Relaxed structures: NbO2

Hydrostatic pressure was applied to NbO2. The atoms and the lattice relaxed at each pressure.

NbO2 (I41/a), relaxed in CAM-B3LYP:
{"group": "I4_1/a", "origin": 2, "cell": {"a": 13.754, "c": 5.943}, "sites": [["Nb", "16f", 0.1146, 0.3748, 0.9735], ["Nb", "16f", 0.1246, 0.1142, 0.7196], ["O", "16f", 0.0129, 0.1252, 0.496], ["O", "16f", 0.0249, 0.1246, 0.999], ["O", "16f", 0.1251, 0.4865, 0.7533], ["O", "16f", 0.1252, 0.4752, 0.2521]]}

NbO2 (I41/a), at 1.5 GPa, relaxed in HSE06:
{"group": "I4_1/a", "origin": 2, "cell": {"a": 13.678, "c": 5.93}, "sites": [["Nb", "16f", 0.1141, 0.3752, 0.9736], ["Nb", "16f", 0.1251, 0.1147, 0.72], ["O", "16f", 0.013, 0.1255, 0.493], ["O", "16f", 0.0255, 0.1247, 0.0012], ["O", "16f", 0.1249, 0.4868, 0.7558], ["O", "16f", 0.1252, 0.4756, 0.2497]]}

NbO2 (I41/a), at 1.5 GPa, relaxed in PBEsol:
{"group": "I4_1/a", "origin": 2, "cell": {"a": 13.596, "c": 5.986}, "sites": [["Nb", "16f", 0.1124, 0.3778, 0.9741], ["Nb", "16f", 0.1245, 0.1176, 0.7216], ["O", "16f", 0.0134, 0.1271, 0.4807], ["O", "16f", 0.0283, 0.1228, 0.0082], ["O", "16f", 0.1247, 0.4766, 0.249], ["O", "16f", 0.1261, 0.4876, 0.7544]]}

NbO2 (I41/a), at 1.5 GPa, relaxed in r2SCAN:
{"group": "I4_1/a", "origin": 2, "cell": {"a": 13.698, "c": 5.979}, "sites": [["Nb", "16f", 0.1139, 0.3757, 0.9736], ["Nb", "16f", 0.1252, 0.1156, 0.7208], ["O", "16f", 0.0126, 0.1258, 0.4897], ["O", "16f", 0.0261, 0.1243, 0.0034], ["O", "16f", 0.125, 0.476, 0.2484], ["O", "16f", 0.1251, 0.4873, 0.7572]]}

NbO2 (I41/a), at 3 GPa, relaxed in HSE06:
{"group": "I4_1/a", "origin": 2, "cell": {"a": 13.649, "c": 5.92}, "sites": [["Nb", "16f", 0.114, 0.3753, 0.9735], ["Nb", "16f", 0.1251, 0.1148, 0.7202], ["O", "16f", 0.0129, 0.1255, 0.4928], ["O", "16f", 0.0257, 0.1246, 0.0015], ["O", "16f", 0.1249, 0.4869, 0.7558], ["O", "16f", 0.1252, 0.4756, 0.2495]]}

NbO2 (I41/a), at 3 GPa, relaxed in PBEsol:
{"group": "I4_1/a", "origin": 2, "cell": {"a": 13.562, "c": 5.978}, "sites": [["Nb", "16f", 0.1121, 0.3783, 0.9741], ["Nb", "16f", 0.1243, 0.1178, 0.7218], ["O", "16f", 0.0135, 0.1274, 0.4795], ["O", "16f", 0.0288, 0.1226, 0.009], ["O", "16f", 0.1247, 0.4765, 0.2494], ["O", "16f", 0.1263, 0.4878, 0.7535]]}

NbO2 (I41/a), at 3 GPa, relaxed in r2SCAN:
{"group": "I4_1/a", "origin": 2, "cell": {"a": 13.668, "c": 5.97}, "sites": [["Nb", "16f", 0.1138, 0.3757, 0.9735], ["Nb", "16f", 0.1252, 0.1156, 0.721], ["O", "16f", 0.0126, 0.1259, 0.4894], ["O", "16f", 0.0263, 0.1242, 0.0036], ["O", "16f", 0.125, 0.4759, 0.2483], ["O", "16f", 0.1251, 0.4875, 0.7571]]}

NbO2 (I41/a), at 6 GPa, relaxed in HSE06:
{"group": "I4_1/a", "origin": 2, "cell": {"a": 13.594, "c": 5.902}, "sites": [["Nb", "16f", 0.1138, 0.3755, 0.9734], ["Nb", "16f", 0.1252, 0.1149, 0.7206], ["O", "16f", 0.0127, 0.1256, 0.4922], ["O", "16f", 0.0261, 0.1245, 0.0021], ["O", "16f", 0.125, 0.4873, 0.7556], ["O", "16f", 0.1251, 0.4754, 0.2492]]}

NbO2 (I41/a), at 6 GPa, relaxed in PBEsol:
{"group": "I4_1/a", "origin": 2, "cell": {"a": 13.493, "c": 5.966}, "sites": [["Nb", "16f", 0.1113, 0.3794, 0.9739], ["Nb", "16f", 0.124, 0.1185, 0.7221], ["O", "16f", 0.0137, 0.1282, 0.4766], ["O", "16f", 0.0298, 0.1219, 0.0106], ["O", "16f", 0.1244, 0.4766, 0.2504], ["O", "16f", 0.1268, 0.4882, 0.7512]]}

NbO2 (I41/a), at 6 GPa, relaxed in r2SCAN:
{"group": "I4_1/a", "origin": 2, "cell": {"a": 13.61, "c": 5.951}, "sites": [["Nb", "16f", 0.1136, 0.3759, 0.9733], ["Nb", "16f", 0.1252, 0.1157, 0.7214], ["O", "16f", 0.0125, 0.126, 0.489], ["O", "16f", 0.0268, 0.1241, 0.0041], ["O", "16f", 0.125, 0.4756, 0.2482], ["O", "16f", 0.1252, 0.4878, 0.7568]]}

NbO2 (I41/a), at 6 GPa, relaxed in CAM-B3LYP:
{"group": "I4_1/a", "origin": 2, "cell": {"a": 13.649, "c": 5.902}, "sites": [["Nb", "16f", 0.1143, 0.375, 0.9733], ["Nb", "16f", 0.1252, 0.1146, 0.7209], ["O", "16f", 0.0128, 0.1253, 0.4967], ["O", "16f", 0.0256, 0.1249, 0.9996], ["O", "16f", 0.1247, 0.4872, 0.754], ["O", "16f", 0.1251, 0.4749, 0.2505]]}
